Relaxed structures: SrRuO3

The crystal structure of SrRuO3 was changed from Cmcm to Pm-3m, Imma or I4/mcm. The composition was held, and the atoms and the lattice relaxed within each structure's symmetry.

SrRuO3 (Cmcm), relaxed in PBE (VASP):
{"group": "Cmcm", "cell": {"a": 3.249, "b": 10.183, "c": 7.483}, "sites": [["O", "4c", 0, 0.0577, 0.25], ["O", "8f", 0, 0.3808, 0.0463], ["Ru", "4a", 0, 0, 0], ["Sr", "4c", 0, 0.2503, 0.75]]}

SrRuO3 (Pm-3m), spin-polarized, not the ground state, unstable to distortion according to a learned potential, relaxed in PBE (VASP):
{"group": "Pm-3m", "cell": {"a": 3.974}, "sites": [["O", "3d", 0, 0, 0.5], ["Ru", "1a", 0, 0, 0], ["Sr", "1b", 0.5, 0.5, 0.5]]}

SrRuO3 (Imma), spin-polarized, relaxed in PBE (VASP):
{"group": "Imma", "cell": {"a": 5.572, "b": 7.885, "c": 5.668}, "sites": [["O", "4e", 0, 0.25, 0.5665], ["O", "8g", 0.25, 0.0366, 0.25], ["Ru", "4b", 0, 0, 0.5], ["Sr", "4e", 0, 0.25, 0.0047]]}

SrRuO3 (I4/mcm), spin-polarized, unstable to distortion according to a learned potential, relaxed in PBE (VASP):
{"group": "I4/mcm", "cell": {"a": 5.56, "c": 8.045}, "sites": [["O", "4a", 0, 0, 0.25], ["O", "8h", 0.2032, 0.2968, 0.5], ["Ru", "4c", 0, 0, 0], ["Sr", "4b", 0, 0.5, 0.25]]}
